Relaxed structures: Ga2Al2As3Sb

In Ga2Al2As3Sb, every As atom was replaced by N or P. Each began in the structure of Ga2Al2As3Sb, and the atoms and the lattice relaxed within its symmetry.

Ga2Al2As3Sb (Amm2), relaxed in r2SCAN:
{"group": "Amm2", "cell": {"a": 4.103, "b": 8.207, "c": 11.579}, "sites": [["Al", "4d", 0, 0.2393, 0.2547], ["As", "2a", 0, 0, 0.125], ["As", "4e", 0.5, 0.2498, 0.3744], ["Ga", "2b", 0.5, 0, 0.0003], ["Ga", "2b", 0.5, 0, 0.491], ["Sb", "2a", 0, 0, 0.6255]]}

Ga2Al2As3Sb (Amm2), relaxed in PBEsol:
{"group": "Amm2", "cell": {"a": 4.097, "b": 8.193, "c": 11.558}, "sites": [["Al", "4d", 0, 0.239, 0.2547], ["As", "2a", 0, 0, 0.1244], ["As", "4e", 0.5, 0.25, 0.8747], ["Ga", "2b", 0.5, 0, 0.0002], ["Ga", "2b", 0.5, 0, 0.4909], ["Sb", "2a", 0, 0, 0.6257]]}

Ga2Al2N3Sb (Amm2), unstable to distortion according to a learned potential, relaxed in PBEsol:
{"group": "Amm2", "cell": {"a": 3.205, "b": 7.735, "c": 9.993}, "sites": [["Al", "4d", 0, 0.1927, 0.262], ["Ga", "2b", 0.5, 0, 0.0084], ["Ga", "2b", 0.5, 0, 0.458], ["N", "2a", 0, 0, 0.1327], ["N", "4e", 0.5, 0.2095, 0.3585], ["Sb", "2a", 0, 0, 0.66]]}

Ga2Al2P3Sb (Amm2), relaxed in PBEsol:
{"group": "Amm2", "cell": {"a": 3.977, "b": 7.965, "c": 11.248}, "sites": [["Al", "4d", 0, 0.2341, 0.257], ["Ga", "2b", 0.5, 0, 0.0007], ["Ga", "2b", 0.5, 0, 0.4858], ["P", "2a", 0, 0, 0.1243], ["P", "4e", 0.5, 0.2497, 0.8745], ["Sb", "2a", 0, 0, 0.6262]]}

Ga2Al2P3Sb (Amm2), held on the lattice of Ga2Al2As3Sb, relaxed in r2SCAN:
{"group": "Amm2", "cell": {"a": 4.103, "b": 8.207, "c": 11.579}, "sites": [["Al", "4d", 0, 0.2355, 0.2565], ["Ga", "2b", 0.5, 0, 0.001], ["Ga", "2b", 0.5, 0, 0.4867], ["P", "2a", 0, 0, 0.1262], ["P", "4e", 0.5, 0.2482, 0.3739], ["Sb", "2a", 0, 0, 0.6253]]}

Ga2Al2P3Sb (Amm2), held on the lattice of Ga2Al2As3Sb, relaxed in PBEsol:
{"group": "Amm2", "cell": {"a": 4.097, "b": 8.193, "c": 11.557}, "sites": [["Al", "4d", 0, 0.2348, 0.2566], ["Ga", "2b", 0.5, 0, 0.001], ["Ga", "2b", 0.5, 0, 0.4864], ["P", "2a", 0, 0, 0.1256], ["P", "4e", 0.5, 0.2484, 0.3741], ["Sb", "2a", 0, 0, 0.6256]]}
